Crystal record: Fe6Sn3Si2Ge (P-6m2)

This crystal was derived from Fe2SnGe (P-6m2; itself made from CoSn by substitution) by replacing 66.7% of the Ge by Si in an ordered pattern.

PBEsol: plane-wave DFT (VASP), gave the structure
PET-OMat-S: machine-learned potential, relaxed for itself

Computing times, on virtual CPUs of a shared server
Method | k-points | One run
PBEsol (VASP) | 8×8×4 | 1.8 min on 12 CPUs
PET-OMat-S | n/a | under 1 s on 1 CPU
One run is the wall time to compute the 12-atom cell from scratch, at fixed geometry with those k-points, plus any analysis of its bands, orbitals and charges, which differs between methods.

The density of states is a broadened average over interpolated bands, and can be 20% or more from the value at the Fermi level itself. Bulk Fe6Sn3Si2Ge was computed with parallel spins. At its relaxed geometry under PBEsol, one antiparallel start ends about 120 meV per magnetic atom higher, and no other order was tried.

data_Fe6Sn3Si2Ge
_symmetry_space_group_name_H-M 'P-6m2'
_symmetry_Int_Tables_number 187
_cell_length_a 5.048
_cell_length_b 5.048
_cell_length_c 8.162
_cell_angle_alpha 90
_cell_angle_beta 90
_cell_angle_gamma 120
loop_
_atom_site_label
_atom_site_fract_x
_atom_site_fract_y
_atom_site_fract_z
Fe1 0.0181 0.509 0
Fe2 0.0176 0.5088 0.5
Si1 0.3333 0.6667 0.2511
Ge1 0 0 0
Sn1 0.6667 0.3333 0.2501
Sn2 0 0 0.5

Property | PBEsol | PET-OMat-S
Formation energy (eV/atom) | −0.139 | −0.063
Spin moment per atom (μB) | 0.65 | n/a
Volume per atom (Å³) | 15.01 | 15.68
Bulk modulus (GPa) | n/a | 115
Density of states within 0.4 eV of E_F (states/eV per atom) | 0.89 | n/a

It has no band gap in PBEsol, and the states at the Fermi level are mainly Fe d.

At 0 K, PET-OMat-S finds no imaginary vibration in a supercell of 48 atoms. Its PBEsol energy of mixing from Fe2SnGe and Fe2SnSi in the P-6m2 structure is −14 meV/atom.